Crystal record: Ba2HfZrSO5 (Imma)

This crystal was derived from Ba2HfZrO6 (P4/mmm; itself made from BaZrO3 by substitution) by replacing 16.7% of the O by S in an ordered pattern.

GPAW relaxed the cell in PBE, with GPAW's PBE PAW data sets, plane waves to 800 eV, Gaussian smearing of 0.02 eV. That geometry also served for the hybrid HSE06@PBE (GPAW). A copy was also relaxed with the machine-learned potential SevenNet-0.

Computing times, on virtual CPUs of a shared server
Method | k-points | One run
PBE (GPAW) | 4×4×4 | 4.9 min on 8 CPUs
HSE06@PBE (GPAW) | 2×2×2 | 4.4 min on 6 CPUs
SevenNet-0 | n/a | under 1 s on 1 CPU
One run is the wall time to compute the 20-atom cell from scratch, at fixed geometry with those k-points, plus any analysis of its bands, orbitals and charges, which differs between methods.

The formation energy's elemental references include the S8 molecule.

Band gap (eV): PBE gives 2.48, HSE06@PBE gives 3.92
Formation energy (eV/atom): PBE gives −3.002, SevenNet-0 gives −3.049
Volume per atom (Å³): PBE gives 16.74, SevenNet-0 gives 16.76
Bulk modulus (GPa): SevenNet-0 gives 140
Harmonic-mean electron mass (m_e): PBE gives 0.528
Harmonic-mean hole mass (m_e): PBE gives 0.94

In PBE the valence edge is mainly S p and O p; the conduction edge is mainly Zr d and Hf d.

At 0 K, SevenNet-0 finds no imaginary vibration at the zone centre. Its PBE energy of mixing from Ba2HfZrO6 and Ba2HfZrS6 in the P4/mmm structure is +53 meV/atom.

data_Ba2HfZrSO5
_symmetry_space_group_name_H-M 'Imma'
_symmetry_Int_Tables_number 74
_cell_length_a 8.421
_cell_length_b 8.45
_cell_length_c 9.409
_cell_angle_alpha 90
_cell_angle_beta 90
_cell_angle_gamma 90
loop_
_atom_site_label
_atom_site_fract_x
_atom_site_fract_y
_atom_site_fract_z
O1 0.25 0.25 0.75
O2 0 0.0001 0.2886
S1 0 0.25 0.0008
O3 0 0.25 0.4993
O4 0.25 0.25 0.25
Zr1 0 0.25 0.7248
Ba1 0.2625 0 0
Hf1 0 0.25 0.2737